CaZn2Si2 (P4/nmm)

CaZn2Si2 was built from CaZn2Ge2 (P4/nmm; itself made from CaBe2Ge2 by substitution) by replacing Ge by Si.

PBEsol: plane-wave DFT (GPAW), gave the structure
PET-OMAD-S: machine-learned potential, relaxed for itself

Computing times, on virtual CPUs of a shared server
Method | k-points | One run
PBEsol (GPAW) | 8×8×3 | 3.8 min on 2 CPUs
PET-OMAD-S | n/a | under 1 s on 1 CPU
One run is the wall time to compute the 10-atom cell from scratch, at fixed geometry with those k-points, plus any analysis of its bands, orbitals and charges, which differs between methods.

A machine-learned potential finds that this structure, once disturbed, distorts and gains at least 8 meV per atom. The density of states is a broadened average over interpolated bands, and can be 20% or more from the value at the Fermi level itself.

The crystal is tetragonal (P4/nmm). Its primitive cell in fractional coordinates:
a, b, c = 4.126, 4.126, 10.357 Å; α, β, γ = 90°, 90°, 90°
Ca 0.5 0 0.7498
Ca 0 0.5 0.2502
Zn 0 0.5 0.8648
Zn 0.5 0 0.1352
Zn 0.5 0.5 0.5
Zn 0 0 0.5
Si 0.5 0.5 0
Si 0 0 0
Si 0.5 0 0.3635
Si 0 0.5 0.6365

Property | Method and value
Formation energy (eV/atom) | PBEsol gives −0.297, PET-OMAD-S gives −0.309
Volume per atom (Å³) | PBEsol gives 17.63, PET-OMAD-S gives 17.56
Density of states at E_F (states/eV per atom) | PBEsol gives 0.21

It has no band gap in PBEsol.

At 0 K, PET-OMAD-S finds it unstable, with imaginary vibration at the zone centre (down to 56i cm⁻¹).